Relaxed structures: Cd2Hg2SeTe3

The amount of Br in Cd2Hg2SeTe3 was varied, by putting it in place of one Se atom in cells of 48 and 32 atoms. In each cell the atoms and the lattice relaxed.

Cd2Hg2SeTe3 (Pm), relaxed in HSE06:
{"group": "Pm", "cell": {"a": 7.89, "b": 4.585, "c": 7.9, "beta": 109.3}, "sites": [["Cd", "1a", 0.5002, 0, 0.4929], ["Cd", "1b", 0.009, 0.5, 0.5183], ["Hg", "1a", 0.0024, 0, 0.9968], ["Hg", "1b", 0.4892, 0.5, 0.9944], ["Se", "1b", 0.1239, 0.5, 0.8782], ["Te", "1a", 0.1243, 0, 0.3761], ["Te", "1a", 0.6221, 0, 0.8703], ["Te", "1b", 0.6289, 0.5, 0.3728]]}

Br substituting for Se in Cd2Hg2SeTe3 (Pm), 16.7% Br, relaxed in r2SCAN:
48
Lattice="-2.6454 -9.2579 7.442 -7.9825 9.2695 -0.002 -5.3096 -9.2574 -7.4479" pbc="T T T"
Hg -5.406 -9.228 -7.29
Se -6.652 -6.924 -6.536
Te -10.622 -4.605 -6.53
Cd -6.694 -11.578 -3.868
Cd -6.685 -6.947 -3.867
Cd -6.635 -2.299 -3.836
Cd -10.601 -9.272 -3.668
Cd -10.632 -4.643 -3.713
Cd -10.632 0.058 -3.711
Cd -10.576 4.648 -3.687
Te -11.978 -6.95 -2.852
Te -11.977 -2.293 -2.892
Te -7.931 -13.881 -2.763
Te -7.936 -9.258 -2.778
Te -4.012 -6.916 -2.834
Te -7.959 -4.619 -2.82
Te -3.983 -2.317 -2.838
Te -7.962 0.012 -2.819
Hg -7.795 -5.127 -0.059
Hg -12.326 -2.3 -0.125
Hg -11.878 -11.543 0.049
Hg -11.899 -6.964 -0.027
Hg -3.885 -6.921 -0.011
Hg -3.907 -2.314 -0.013
Hg -7.838 0.452 -0.034
Hg -8.061 -13.882 0.147
Hg -8.038 -9.332 0.105
Hg -3.912 2.338 0.093
Hg -8.046 4.736 0.138
Se -9.304 -11.573 0.928
Te -13.279 -9.244 0.914
Se -9.33 -7.034 0.92
Te -13.283 -4.675 0.932
Se -1.363 -2.285 0.904
Te -5.274 -0.01 0.948
Se -9.331 2.406 0.934
Te -5.306 -9.199 0.952
Te -5.258 -4.63 0.973
Br -9.311 -2.332 0.954
Cd -9.288 -6.924 3.606
Cd -9.356 2.325 3.627
Cd -9.32 -2.308 3.666
Cd -5.255 -9.249 3.784
Cd -5.291 -4.65 3.815
Te -6.65 -2.322 4.64
Te -6.65 -6.961 4.662
Te -10.579 -4.632 4.672
Te -10.588 0.005 4.679

Br substituting for Se in Cd2Hg2SeTe3 (Pm), 16.7% Br, relaxed in PBEsol:
48
Lattice="-2.6196 -9.1578 7.3744 -7.8954 9.167 -0.0015 -5.2541 -9.1576 -7.3794" pbc="T T T"
Hg -5.349 -9.131 -7.244
Se -6.578 -6.853 -6.479
Cd -6.615 -11.451 -3.828
Cd -6.61 -6.873 -3.83
Cd -6.565 -2.278 -3.809
Cd -10.52 -4.594 -3.684
Cd -10.523 0.053 -3.68
Cd -10.474 4.594 -3.652
Cd -10.488 -9.166 -3.635
Te -11.845 -2.272 -2.853
Te -7.85 -9.159 -2.751
Te -11.853 -6.873 -2.813
Te -3.973 -6.844 -2.797
Te -7.876 -4.569 -2.798
Te -3.945 -2.291 -2.8
Te -7.88 0.005 -2.797
Te -7.847 -13.729 -2.737
Hg -12.121 -2.281 -0.096
Hg -11.754 -11.423 0.048
Hg -11.771 -6.888 -0.01
Hg -3.856 -6.848 0.006
Hg -7.746 -5.011 -0.047
Hg -3.858 -2.286 0.002
Hg -7.777 0.396 -0.029
Hg -7.973 -13.734 0.133
Hg -7.953 -9.223 0.098
Hg -3.87 2.31 0.084
Hg -7.963 4.665 0.123
Se -9.207 -11.451 0.91
Te -13.143 -9.148 0.907
Te -5.252 -9.106 0.947
Se -9.231 -6.953 0.911
Te -13.144 -4.624 0.93
Br -9.21 -2.314 0.926
Se -1.336 -2.262 0.896
Te -5.218 -0.008 0.945
Se -9.23 2.374 0.921
Te -5.258 4.599 0.909
Te -5.209 -4.571 0.967
Cd -9.194 -6.856 3.573
Cd -9.221 -2.285 3.638
Cd -9.249 2.304 3.588
Cd -5.21 -9.151 3.745
Cd -5.235 -4.598 3.774
Te -6.583 -6.883 4.621
Te -10.472 -4.585 4.628
Te -6.58 -2.294 4.598
Te -10.477 0.008 4.632

Br substituting for Se in Cd2Hg2SeTe3 (Pm), 16.7% Br, relaxed in HSE06:
48
Lattice="-2.6472 -9.2398 7.4778 -7.9663 9.2489 0.0026 -5.2955 -9.2377 -7.4757" pbc="T T T"
Hg -5.379 -9.208 -7.356
Se -6.631 -6.913 -6.554
Te -10.597 -4.596 -6.533
Cd -6.674 -11.552 -3.881
Cd -6.664 -6.94 -3.88
Cd -6.612 -2.297 -3.84
Cd -10.591 -9.255 -3.682
Cd -10.616 -4.635 -3.719
Cd -10.615 0.053 -3.717
Cd -10.566 4.635 -3.699
Te -11.952 -2.292 -2.87
Te -7.921 -13.85 -2.77
Te -7.926 -9.243 -2.779
Te -11.951 -6.936 -2.833
Te -4.001 -6.905 -2.825
Te -7.941 -4.618 -2.819
Te -3.969 -2.31 -2.828
Te -7.942 0.019 -2.821
Hg -7.756 -5.172 -0.084
Hg -12.303 -2.301 -0.115
Hg -7.789 0.516 -0.065
Hg -11.904 -6.95 -0.022
Hg -3.876 -6.927 -0.015
Hg -3.927 -2.314 -0.018
Hg -8.039 -13.865 0.119
Hg -11.866 -11.527 0.053
Hg -8.027 -9.335 0.088
Hg -3.902 2.338 0.076
Hg -8.018 4.756 0.108
Se -9.288 -11.562 0.95
Te -13.253 -9.23 0.946
Se -9.311 -7.034 0.926
Se -1.366 -2.272 0.912
Se -9.3 2.421 0.943
Te -5.305 -9.188 0.966
Te -13.265 -4.663 0.958
Te -5.245 -4.638 0.984
Br -9.323 -2.313 1.015
Te -5.259 0.002 0.965
Cd -9.266 -6.909 3.618
Cd -9.328 2.324 3.647
Cd -9.308 -2.298 3.714
Cd -5.262 -9.227 3.793
Cd -5.295 -4.638 3.824
Te -6.641 -6.943 4.7
Te -10.569 -4.625 4.705
Te -6.641 -2.317 4.686
Te -10.581 0.016 4.711

Br substituting for Se in Cd2Hg2SeTe3 (Pm), 25% Br, relaxed in r2SCAN:
32
Lattice="0 9.299 0 -5.3363 -4.6495 -7.4651 -10.6388 0 7.4413" pbc="T T T"
Hg -5.478 0.008 -7.292
Hg -5.478 4.642 -7.292
Se -6.664 -2.325 -6.535
Cd -6.645 -2.325 -3.86
Cd -6.671 2.325 -3.876
Cd -10.651 0.013 -3.704
Cd -10.651 4.637 -3.704
Te -3.986 -2.325 -2.854
Te -7.969 -0.004 -2.843
Te -4.018 2.325 -2.807
Te -7.969 4.653 -2.843
Hg -12.371 -2.325 -0.071
Hg -11.926 2.325 -0.054
Hg -7.842 0.356 -0.046
Hg -7.842 4.293 -0.046
Hg -3.883 6.974 -0.025
Hg -3.874 2.325 0.053
Te -5.257 -0.009 0.936
Te -13.335 0.067 0.937
Se -9.365 2.325 0.929
Te -13.335 4.582 0.937
Te -5.257 4.658 0.936
Se -1.354 6.974 0.921
Br -9.309 6.974 0.953
Cd -9.339 2.325 3.626
Cd -9.394 6.974 3.68
Cd -13.261 0.019 3.769
Cd -13.261 4.63 3.769
Te -6.654 2.325 4.607
Te -6.684 6.974 4.59
Te -10.608 0.015 4.683
Te -10.608 4.634 4.683

Br substituting for Se in Cd2Hg2SeTe3 (Pm), 25% Br, relaxed in PBEsol:
32
Lattice="0 9.1982 0 -5.276 -4.5991 -7.3968 -10.5206 0 7.3747" pbc="T T T"
Hg -5.408 0.005 -7.251
Hg -5.408 4.595 -7.251
Cd -6.57 -2.3 -3.835
Cd -6.597 2.3 -3.839
Cd -10.533 0.014 -3.675
Cd -10.533 4.585 -3.675
Cd -2.605 0.017 -3.642
Cd -2.605 4.583 -3.642
Te -3.947 -2.3 -2.814
Te -7.878 -0.007 -2.822
Te -3.976 2.3 -2.774
Te -7.878 4.606 -2.822
Hg -12.16 -2.3 -0.051
Hg -7.785 0.308 -0.042
Hg -11.79 2.3 -0.024
Hg -7.785 4.292 -0.042
Hg -3.836 6.899 -0.008
Hg -3.843 2.3 0.056
Te -5.205 -0.012 0.928
Te -13.188 0.059 0.932
Se -9.255 2.3 0.921
Se -1.312 2.3 0.91
Te -13.188 4.54 0.932
Te -5.205 4.611 0.928
Br -9.21 6.899 0.93
Se -1.325 6.899 0.91
Cd -9.227 2.3 3.593
Cd -9.279 6.899 3.655
Te -10.494 0.017 4.636
Te -6.575 2.3 4.572
Te -10.494 4.582 4.636
Te -6.608 6.899 4.567

Br substituting for Se in Cd2Hg2SeTe3 (Pm), 25% Br, relaxed in HSE06:
32
Lattice="0 9.2981 0 -5.3381 -4.649 -7.4774 -10.6481 0 7.4576" pbc="T T T"
Hg -5.486 0.011 -7.327
Hg -5.486 4.638 -7.327
Se -6.659 -2.325 -6.539
Cd -6.645 -2.325 -3.859
Cd -6.668 2.325 -3.889
Cd -10.669 0.012 -3.711
Cd -2.635 0.014 -3.686
Cd -10.669 4.637 -3.711
Cd -2.635 4.635 -3.686
Te -3.993 -2.325 -2.835
Te -7.981 -0.001 -2.847
Te -4.019 2.325 -2.801
Te -7.981 4.65 -2.847
Hg -12.387 -2.325 -0.069
Hg -7.835 0.356 -0.069
Hg -7.835 4.293 -0.069
Hg -11.927 2.325 -0.029
Hg -3.896 6.974 -0.006
Hg -3.856 2.325 0.056
Te -5.267 0 0.94
Te -13.344 0.066 0.937
Se -9.346 2.325 0.921
Te -13.344 4.583 0.937
Te -5.267 4.649 0.94
Se -1.362 6.974 0.918
Br -9.296 6.974 0.985
Cd -9.347 2.325 3.629
Cd -9.39 6.974 3.71
Te -6.666 2.325 4.628
Te -6.682 6.974 4.628
Te -10.625 0.017 4.684
Te -10.625 4.632 4.684
